Zr8Pt (I4/mmm)

This crystal was derived from Ta8Pt (I4/mmm) by replacing Ta by Zr.

The geometry is from r2SCAN (VASP, 450 eV cutoff) under symmetry constraints. Values from PBEsol (VASP) and the machine-learned potential PET-MAD-S 1.6 follow a separate relaxation.

Computing times, on virtual CPUs of a shared Intel Xeon server
Method | k-points | One run
r2SCAN (VASP) | 9×9×9 | 3.8 min on 4 CPUs
PBEsol (VASP) | 9×9×9 | 2.5 min on 4 CPUs
SCAN+rVV10 (VASP) | 9×9×9 | 5 min on 4 CPUs
PET-MAD-S 1.6 | n/a | under 1 s on 1 CPU
One run is the wall time to compute the 9-atom cell from scratch, at fixed geometry with those k-points, plus any analysis of its bands, orbitals and charges, which differs between methods.

A machine-learned potential finds that this structure, once disturbed, distorts and gains at least 6 meV per atom. The density of states is a broadened average over interpolated bands, and can be 20% or more from the value at the Fermi level itself.

Tetragonal, I4/mmm (No. 139), with a = 10.784 Å, c = 3.367 Å
Zr 8h (0.3416, 0.3416, 0), 8i (0, 0.3335, 0)
Pt 2a (0, 0, 0)

At 0 K, PET-MAD-S 1.6 finds it unstable against strain.

Property | Method and value
Formation energy (eV/atom) | r2SCAN gives −0.178, PBEsol gives −0.195, PET-MAD-S 1.6 gives −0.201
Volume per atom (Å³) | r2SCAN gives 21.75, PBEsol gives 20.87, PET-MAD-S 1.6 gives 21.90
Density of states at E_F (states/eV per atom) | r2SCAN gives 1.42, PBEsol gives 1.49

It has no band gap in r2SCAN, and the states at the Fermi level are mainly Zr d.